Relaxed structures: BaWO4

Hydrostatic pressure was applied to BaWO4. The atoms and the lattice relaxed at each pressure.

BaWO4 (I41/a), relaxed in optPBE-vdW (VASP):
{"group": "I4_1/a", "origin": 2, "cell": {"a": 5.685, "c": 12.841}, "sites": [["Ba", "4a", 0, 0.25, 0.125], ["O", "16f", 0.1245, 0.0169, 0.7036], ["W", "4b", 0, 0.25, 0.625]]}

BaWO4 (I41/a), at 1.5 GPa, relaxed in r2SCAN (our DFT code):
{"group": "I4_1/a", "origin": 2, "cell": {"a": 5.61, "c": 12.551}, "sites": [["Ba", "4a", 0, 0.25, 0.125], ["O", "16f", 0.1284, 0.0201, 0.7044], ["W", "4b", 0, 0.25, 0.625]]}

BaWO4 (I41/a), at 1.5 GPa, relaxed in PBEsol (our DFT code):
{"group": "I4_1/a", "origin": 2, "cell": {"a": 5.572, "c": 12.418}, "sites": [["Ba", "4a", 0, 0.25, 0.125], ["O", "16f", 0.1321, 0.0195, 0.7054], ["W", "4b", 0, 0.25, 0.625]]}

BaWO4 (I41/a), at 1.5 GPa, relaxed in optPBE-vdW (VASP):
{"group": "I4_1/a", "origin": 2, "cell": {"a": 5.647, "c": 12.706}, "sites": [["Ba", "4a", 0, 0.25, 0.125], ["O", "16f", 0.128, 0.0173, 0.7044], ["W", "4b", 0, 0.25, 0.625]]}

BaWO4 (I41/a), at 1.5 GPa, relaxed in WC (SIESTA):
{"group": "I4_1/a", "origin": 2, "cell": {"a": 5.577, "c": 12.489}, "sites": [["Ba", "4a", 0, 0.25, 0.125], ["O", "16f", 0.1325, 0.0184, 0.7056], ["W", "4b", 0, 0.25, 0.625]]}

BaWO4 (I41/a), at 3 GPa, relaxed in r2SCAN (our DFT code):
{"group": "I4_1/a", "origin": 2, "cell": {"a": 5.58, "c": 12.427}, "sites": [["Ba", "4a", 0, 0.25, 0.125], ["O", "16f", 0.1317, 0.0208, 0.7052], ["W", "4b", 0, 0.25, 0.625]]}

BaWO4 (I41/a), at 3 GPa, relaxed in PBEsol (our DFT code):
{"group": "I4_1/a", "origin": 2, "cell": {"a": 5.543, "c": 12.288}, "sites": [["Ba", "4a", 0, 0.25, 0.125], ["O", "16f", 0.1357, 0.0204, 0.7063], ["W", "4b", 0, 0.25, 0.625]]}

BaWO4 (I41/a), at 3 GPa, relaxed in optPBE-vdW (VASP):
{"group": "I4_1/a", "origin": 2, "cell": {"a": 5.615, "c": 12.576}, "sites": [["Ba", "4a", 0, 0.25, 0.125], ["O", "16f", 0.1313, 0.0179, 0.7052], ["W", "4b", 0, 0.25, 0.625]]}

BaWO4 (I41/a), at 3 GPa, relaxed in WC (SIESTA):
{"group": "I4_1/a", "origin": 2, "cell": {"a": 5.549, "c": 12.357}, "sites": [["Ba", "4a", 0, 0.25, 0.125], ["O", "16f", 0.1361, 0.0194, 0.7065], ["W", "4b", 0, 0.25, 0.625]]}

BaWO4 (I41/a), at 4.5 GPa, relaxed in r2SCAN (our DFT code):
{"group": "I4_1/a", "origin": 2, "cell": {"a": 5.554, "c": 12.307}, "sites": [["Ba", "4a", 0, 0.25, 0.125], ["O", "16f", 0.135, 0.0217, 0.706], ["W", "4b", 0, 0.25, 0.625]]}

BaWO4 (I41/a), at 4.5 GPa, relaxed in PBEsol (our DFT code):
{"group": "I4_1/a", "origin": 2, "cell": {"a": 5.518, "c": 12.163}, "sites": [["Ba", "4a", 0, 0.25, 0.125], ["O", "16f", 0.1391, 0.0214, 0.7071], ["W", "4b", 0, 0.25, 0.625]]}

BaWO4 (I41/a), at 4.5 GPa, relaxed in optPBE-vdW (VASP):
{"group": "I4_1/a", "origin": 2, "cell": {"a": 5.587, "c": 12.454}, "sites": [["Ba", "4a", 0, 0.25, 0.125], ["O", "16f", 0.1346, 0.0186, 0.7061], ["W", "4b", 0, 0.25, 0.625]]}

BaWO4 (I41/a), at 4.5 GPa, relaxed in WC (SIESTA):
{"group": "I4_1/a", "origin": 2, "cell": {"a": 5.525, "c": 12.233}, "sites": [["Ba", "4a", 0, 0.25, 0.125], ["O", "16f", 0.1396, 0.0205, 0.7074], ["W", "4b", 0, 0.25, 0.625]]}

BaWO4 (I41/a), at 6 GPa, relaxed in PBEsol (our DFT code):
{"group": "I4_1/a", "origin": 2, "cell": {"a": 5.497, "c": 12.042}, "sites": [["Ba", "4a", 0, 0.25, 0.125], ["O", "16f", 0.1425, 0.0226, 0.708], ["W", "4b", 0, 0.25, 0.625]]}

BaWO4 (I41/a), at 6 GPa, relaxed in optPBE-vdW (VASP):
{"group": "I4_1/a", "origin": 2, "cell": {"a": 5.562, "c": 12.335}, "sites": [["Ba", "4a", 0, 0.25, 0.125], ["O", "16f", 0.1378, 0.0196, 0.7069], ["W", "4b", 0, 0.25, 0.625]]}

BaWO4 (I41/a), at 6 GPa, relaxed in WC (SIESTA):
{"group": "I4_1/a", "origin": 2, "cell": {"a": 5.504, "c": 12.111}, "sites": [["Ba", "4a", 0, 0.25, 0.125], ["O", "16f", 0.143, 0.0218, 0.7082], ["W", "4b", 0, 0.25, 0.625]]}
